Orthorhombic Nb2Mo from first principles

Nb2Mo was derived from Ta2Mo (Cmcm) by replacing Ta by Nb.

Method
r2SCAN: meta-GGA DFT (our DFT code), gave the structure
HSE06: hybrid DFT (our DFT code), relaxed for itself
PBEsol: plane-wave DFT (our DFT code), relaxed for itself
HSEsol+SOC: hybrid DFT (our DFT code), relaxed for itself

Computing times, on virtual CPUs of a shared AMD EPYC server
Method | k-points | One run
r2SCAN (our DFT code) | 11×8×11 | 76 s on 1 CPU
PBEsol (our DFT code) | 11×8×11 | 46 s on 1 CPU
SCAN (VASP) | 11×8×11 | not given
HSE06 (our DFT code) | 9×7×9 | 40 s on 8 CPUs
HSEsol+SOC (our DFT code) | 9×7×9 | 2.9 min on 16 CPUs
PBEsol+DMFT (w2dynamics) | 12×8×12 | not given
One run is the wall time to compute the 6-atom cell from scratch, at fixed geometry with those k-points, plus any analysis of its bands, orbitals and charges, which differs between methods. DMFT's k-points and times are for primitive cells, which can have fewer atoms, and one run covers its bands and all the iterations of its loop.

HSE06 tends to make a metal's bands too wide and its moments too large, so a GGA is often nearer to measurement. HSEsol+SOC tends to make a metal's bands too wide and its moments too large, so a GGA is often nearer to measurement. HSEsol is HSE06's screened hybrid on PBEsol in place of PBE. The density of states is a broadened average over interpolated bands, and can be 20% or more from the value at the Fermi level itself.

Properties
Formation energy (eV/atom): r2SCAN gives −0.102, HSE06 gives −0.113, PBEsol gives −0.097
Volume per atom (Å³): r2SCAN gives 17.12, HSE06 gives 16.92, PBEsol gives 16.69, HSEsol+SOC gives 16.58
Bulk modulus (GPa): PBEsol gives 212
Density of states at E_F (states/eV per atom): r2SCAN gives 0.81, HSE06 gives 0.67, PBEsol gives 0.81, HSEsol+SOC gives 0.64
Highest phonon at Γ (cm⁻¹): r2SCAN gives 253, HSE06 gives 258, PBEsol gives 257

It has no band gap in r2SCAN, and the states at the Fermi level are mainly Nb d and Mo d. It has none in HSE06 or HSEsol+SOC either. Dynamical mean-field theory (PBEsol+DMFT in w2dynamics; U = 3.2 eV and J = 0.53 eV on Mo d; U = 3 eV and J = 0.48 eV on Nb d) describes the paramagnet at 600 K. Such results depend on U and J. The paramagnet is a Fermi liquid. It has a mass enhancement of 1.1 and no large unscreened d moment.

Stability
At 0 K, r2SCAN finds no imaginary vibration at the zone centre, though HSE06 finds it unstable against strain.

Structure
The crystal is orthorhombic (Cmcm). Its primitive cell in POSCAR format:
Nb2Mo
1.0
3.2333 0 0
0 0 4.6243
1.6167 -6.8702 0
Mo Nb
2 4
Direct
0.4167 0.75 0.1666
0.5833 0.25 0.8334
0.0793 0.75 0.8413
0.9207 0.25 0.1587
0.7555 0.75 0.489
0.2445 0.25 0.511